Relaxed structures: CoNi3Si8

In CoNi3Si8, one Si atom in 16 (next to 2 Co, 2 Ni and 6 Si) was replaced by Ge or As. All runs used one cell of 24 atoms, in which the atoms and the lattice relaxed.

Ge substituting for Si (next to 2 Co, 2 Ni and 6 Si) in CoNi3Si8 (Cmmm), 1 in 16, relaxed in PBEsol (VASP):
24
Lattice="-3.8055 -5.3686 -3.801 -3.8055 5.3686 -3.801 3.8055 -5.3686 -3.801" pbc="T T T"
Co -3.806 -5.351 -11.379
Si -3.806 -4.06 -9.503
Ni -5.679 -2.704 -9.503
Ni -1.932 -2.704 -9.503
Si -1.919 -6.697 -7.617
Co -3.806 -5.351 -7.627
Ni 0 -5.364 -7.598
Si -1.935 -4.037 -7.602
Si -5.725 -1.329 -7.587
Si -1.886 -1.329 -7.587
Si 0 -6.722 -5.702
Si -3.806 -4.036 -5.702
Si 0 -4.013 -5.702
Ni -1.899 -2.687 -5.702
Ni 1.899 -2.687 -5.702
Si -3.806 -1.355 -5.702
Si 0 -1.31 -5.702
Si -3.806 1.337 -5.702
Ni 0 -5.364 -3.805
Si -1.935 -4.037 -3.801
Si 1.935 -4.037 -3.801
Si -1.886 -1.329 -3.816
Si -1.871 1.332 -3.801
Ge 0 -1.325 -1.901

As substituting for Si (next to 2 Co, 2 Ni and 6 Si) in CoNi3Si8 (Cmmm), 1 in 16, relaxed in PBEsol (VASP):
24
Lattice="-3.8098 -5.3867 -3.8118 -3.8098 5.3867 -3.8118 3.8098 -5.3867 -3.8118" pbc="T T T"
Co -3.81 -5.366 -11.409
Si -3.81 -4.078 -9.529
Ni -5.679 -2.719 -9.529
Ni -1.94 -2.719 -9.529
Si -1.904 -6.72 -7.657
Co -3.81 -5.366 -7.65
Ni 0 -5.383 -7.615
Si -1.934 -4.047 -7.624
Si -5.714 -1.333 -7.59
Si -1.906 -1.333 -7.59
Si 0 -6.745 -5.718
Si -3.81 -4.026 -5.718
Si 0 -4.028 -5.718
Ni -1.899 -2.697 -5.718
Ni 1.899 -2.697 -5.718
Si -3.81 -1.357 -5.718
Si 0 -1.313 -5.718
Si -3.81 1.311 -5.718
Ni 0 -5.383 -3.82
Si -1.934 -4.047 -3.811
Si 1.934 -4.047 -3.811
Si -1.906 -1.333 -3.845
Si -1.876 1.34 -3.812
As 0 -1.325 -1.906
